Relaxed structures: SrSnO3

The amount of S in SrSnO3 was varied, by putting it in place of one O atom (5-fold site) in cells of 40 and 20 atoms. In each cell the atoms and the lattice relaxed.

SrSnO3 (Pnma), relaxed in PBEsol (our DFT code):
{"group": "Pnma", "cell": {"a": 5.738, "b": 8.077, "c": 5.706}, "sites": [["O", "4c", 0.0183, 0.25, 0.0746], ["O", "8d", 0.2139, 0.0394, 0.7131], ["Sn", "4a", 0, 0, 0], ["Sr", "4c", 0.0334, 0.75, 0.4926]]}

SrSnO3 (Pnma), relaxed in LDA (VASP):
{"group": "Pnma", "cell": {"a": 5.695, "b": 8.015, "c": 5.664}, "sites": [["O", "4c", 0.018, 0.25, 0.0747], ["O", "8d", 0.2141, 0.0396, 0.7133], ["Sn", "4a", 0, 0, 0], ["Sr", "4c", 0.0339, 0.75, 0.4924]]}

SrSnO3 (Pnma), relaxed in HSEsol (our DFT code):
{"group": "Pnma", "cell": {"a": 5.678, "b": 8.007, "c": 5.662}, "sites": [["O", "4c", 0.0145, 0.25, 0.0685], ["O", "8d", 0.2173, 0.0361, 0.7169], ["Sn", "4a", 0, 0, 0], ["Sr", "4c", 0.0283, 0.75, 0.4939]]}

S substituting for O (5-fold site) in SrSnO3 (Pnma), 4.17% S, relaxed in PBEsol (our DFT code):
40
Lattice="-5.8915 0.0191 5.8564 5.7505 -0.0271 5.7147 -0.103 8.087 5.7799" pbc="T T T"
Sr -0.409 2.282 2.767
S 1.118 0.446 4.009
O 1.204 3.769 4.128
O 4.149 0.302 4.5
O -1.709 3.717 4.525
O -1.842 0.271 4.709
O -0.216 6.042 5.394
Sr -3.207 2.056 5.735
Sr 2.715 2.05 5.797
Sn -0.106 4.004 5.801
O -0.009 2.018 6.344
O 1.53 4.356 7.017
O -1.406 4.402 7.4
O -1.38 7.857 7.447
O -2.732 2.01 8.158
O 2.829 2.02 8.283
Sr 0.026 6.041 8.592
Sn -3.008 3.996 8.684
Sn 2.75 4.072 8.651
Sn -3.039 8.08 8.749
Sr -0.249 2.03 8.801
O -3.086 6.036 9.106
O 2.68 6.049 9.083
O 1.109 0.23 9.88
O 1.122 3.783 9.92
O -1.788 3.686 10.321
O -0.32 6.054 11.129
Sn -0.161 4.073 11.544
Sr -2.921 6.008 11.575
Sr 2.935 6.079 11.597
Sn -5.963 8.093 11.64
Sn -0.263 8.066 11.714
O -0.028 2.035 11.932
O -4.246 7.763 12.75
O 1.442 4.338 12.824
O 1.474 7.723 12.835
O -1.489 4.32 13.188
O -1.355 7.603 13.313
Sn -2.957 8.057 14.388
Sr 0.08 5.983 14.492

S substituting for O (5-fold site) in SrSnO3 (Pnma), 4.17% S, relaxed in r2SCAN (our DFT code):
40
Lattice="-5.8894 0.0178 5.8836 5.7385 -0.0269 5.7313 -0.1068 8.0896 5.801" pbc="T T T"
Sr -0.366 2.277 2.766
S 1.135 0.422 4.057
O 1.244 3.79 4.19
O 4.165 0.273 4.488
O -1.668 3.752 4.498
O -1.833 0.236 4.709
O -0.188 6.044 5.456
Sr -3.157 2.061 5.77
Sr 2.766 2.055 5.825
Sn -0.112 4.005 5.823
O -0.09 2.017 6.335
O 1.48 4.324 7.086
O -1.451 4.382 7.386
O -1.399 7.898 7.456
O -2.76 2.013 8.229
O 2.802 2.018 8.35
Sr -0.031 6.033 8.635
Sn -3.012 4 8.719
Sn 2.743 4.069 8.679
Sr -0.22 2.029 8.822
Sn -3.046 8.082 8.783
O -3.063 6.038 9.106
O 2.719 6.049 9.066
O 1.116 0.196 9.934
O 1.153 3.818 9.996
O -1.751 3.716 10.317
O -0.308 6.054 11.218
Sn -0.169 4.071 11.587
Sr -2.973 6.004 11.611
Sr 2.881 6.083 11.62
Sn -5.96 8.096 11.686
Sn -0.281 8.067 11.759
O -0.056 2.033 11.935
O -4.261 7.798 12.815
O 1.384 4.308 12.917
O 1.439 7.755 12.905
O -1.539 4.275 13.193
O -1.379 7.643 13.35
Sn -2.968 8.063 14.441
Sr 0.019 5.986 14.558

S substituting for O (5-fold site) in SrSnO3 (Pnma), 4.17% S, relaxed in HSEsol (our DFT code):
40
Lattice="-5.8325 0.0176 5.8178 5.6885 -0.0283 5.6726 -0.1043 8.0109 5.7377" pbc="T T T"
Sr -0.371 2.267 2.731
S 1.115 0.432 4.001
O 1.227 3.751 4.137
O 4.123 0.27 4.448
O -1.658 3.713 4.455
O -1.817 0.234 4.664
O -0.189 5.985 5.392
Sr -3.136 2.037 5.703
Sr 2.73 2.033 5.761
Sn -0.108 3.965 5.76
O -0.075 1.997 6.272
O 1.477 4.283 7.002
O -1.429 4.342 7.312
O -1.38 7.814 7.379
O -2.726 1.992 8.135
O 2.789 1.997 8.256
Sr -0.014 5.976 8.538
Sn -2.981 3.959 8.623
Sn 2.719 4.028 8.587
Sr -0.224 2.005 8.731
Sn -3.011 8.004 8.687
O -3.039 5.979 9.009
O 2.681 5.989 8.979
O 1.109 0.198 9.826
O 1.14 3.77 9.881
O -1.739 3.675 10.212
O -0.303 5.994 11.088
Sn -0.164 4.031 11.46
Sr -2.931 5.947 11.486
Sr 2.87 6.023 11.502
Sn -5.902 8.017 11.559
Sn -0.271 7.987 11.632
O -0.05 2.011 11.809
O -4.214 7.718 12.673
O 1.38 4.264 12.773
O 1.437 7.676 12.761
O -1.515 4.242 13.056
O -1.355 7.559 13.212
Sn -2.934 7.981 14.286
Sr 0.04 5.927 14.4

S substituting for O (5-fold site) in SrSnO3 (Pnma), 8.33% S, relaxed in PBEsol (our DFT code):
20
Lattice="-0.1397 0.0044 5.8637 5.8812 -0.0385 -0.1405 -0.054 8.1398 0.0061" pbc="T T T"
Sn 5.767 8.081 0.027
O 0.041 2.06 0.485
O 1.703 7.794 1.16
O 1.525 4.362 1.307
O 4.465 4.351 1.493
O 4.586 7.681 1.624
O 3.09 2.021 2.374
Sr 5.533 2.351 2.72
Sn 3.003 8.08 2.808
Sn 2.841 4.047 2.854
Sr 0.116 5.985 2.914
O 2.789 6.046 3.275
S 1.028 0.351 4.002
O 1.193 3.841 4.224
O 4.111 3.685 4.446
O 3.986 0.213 4.673
O 5.559 6.037 5.34
Sn 5.692 4.039 5.721
Sr 2.627 2.066 5.781
Sr 2.908 6.073 5.792

S substituting for O (5-fold site) in SrSnO3 (Pnma), 8.33% S, relaxed in LDA (VASP):
20
Lattice="-0.1338 0.0044 5.8186 5.8326 -0.0431 -0.1347 -0.0603 8.0766 0.0059" pbc="T T T"
Sr 3.021 6.014 -0.064
Sn 5.716 8.012 0.031
O 0.046 2.044 0.479
O 1.683 7.725 1.157
O 1.508 4.329 1.299
O 4.421 4.313 1.478
O 4.545 7.617 1.617
O 3.06 2.002 2.359
Sr 5.485 2.329 2.703
Sn 2.814 4.012 2.835
Sn 2.974 8.014 2.793
Sr 0.114 5.937 2.888
O 2.765 5.996 3.254
S 1.02 0.35 3.969
O 1.186 3.809 4.196
O 4.079 3.653 4.412
O 3.956 0.214 4.644
O 5.511 5.987 5.298
Sr 2.605 2.052 5.74
Sn 5.647 4.003 5.68
